Crystal record: HoNi2Al3 (P6/mmm)

The starting structure is Materials Project mp-1212127.

Method
VASP relaxed the atoms and the lattice in PBE, with PBE PAW potentials (Al, Ni_pv, Ho_3), a 520 eV cutoff, Gaussian smearing of 0.1 eV and 4×4×7 k-points along the computed cell's own vectors. The spins are collinear and spin–orbit coupling is left out, so no moment has an orbital part. An atom's moment is the part within a sphere round it, so the atoms' moments needn't add up to the cell's.

Computing times, on virtual CPUs of a shared Intel Xeon server
Method | k-points | Work | Runs | Total CPU time
PBE (VASP) | 4×4×7 | 1 cell of 18 atoms, relaxed | 5 | 1.8 h
A total includes any relaxation, mostly from another method's geometry, and further runs for band edges, spin states, other properties or references, whose cells and meshes can differ.

The 4f electrons of Ho are frozen in the core, as in Ho³⁺, so no computed moment includes theirs. By Hund's rules the free ion has 10 μB, from spin and orbit together, and a crystal's field can lower that. The PBE formation energy is against the pure elements, each relaxed by the same method, and has no fitted corrections. In a test on known compounds, such values lay typically 0.05 eV per atom from measured enthalpies, and over 0.18 in one case of ten. It doesn't show whether the crystal is stable against other compounds.

Structure
The crystal is hexagonal (P6/mmm). Its 18-atom cell in JSON:
{"lattice_angstrom": [[8.9897, 0.0, 0.0], [-4.4948, 7.7853, 0.0], [0.0, 0.0, 4.0611]], "species": ["Al", "Al", "Al", "Al", "Al", "Al", "Al", "Al", "Al", "Ni", "Ni", "Ni", "Ni", "Ni", "Ni", "Ho", "Ho", "Ho"], "fractional": [[0.0, 0.5, 0.0], [0.5, 0.5, 0.0], [0.5, 0.0, 0.0], [0.0, 0.7031, 0.5], [0.0, 0.2969, 0.5], [0.2969, 0.2969, 0.5], [0.7031, 0.7031, 0.5], [0.7031, 0.0, 0.5], [0.2969, 0.0, 0.5], [0.3635, 0.1818, 0.0], [0.6365, 0.8182, 0.0], [0.8182, 0.1818, 0.0], [0.1818, 0.8182, 0.0], [0.8182, 0.6365, 0.0], [0.1818, 0.3635, 0.0], [0.6667, 0.3333, 0.5], [0.3333, 0.6667, 0.5], [0.0, 0.0, 0.0]]}

Spin moments in μB, without the 4f electrons of Ho, in the same order of atoms:
PBE: 0.00 0.00 0.00 0.00 0.00 0.00 0.00 0.00 0.00 0.00 0.00 0.00 0.00 0.00 0.00 0.00 0.00 0.00

Results
Property | Method and value
Net spin moment of the 18-atom cell, without the 4f electrons of Ho | PBE gives 0.00 μB
Formation energy | PBE gives −0.660 eV/atom
Volume | PBE gives 15.79 Å³ per atom

In PBE the state given has no atom with a moment of 0.1 μB or more, and no gap or one of under 0.1 eV. Its spins started with sizes of 1.5 μB on Ni. The crystal was first relaxed from a start with parallel spins, and two other patterns of signs were then tried at that geometry. Both ended with much the same moments as the first. An order that wasn't tried may lie lower. The relaxation kept the symmetry of the atoms and their starting spins. Any distortions of under 0.02 Å were then averaged out.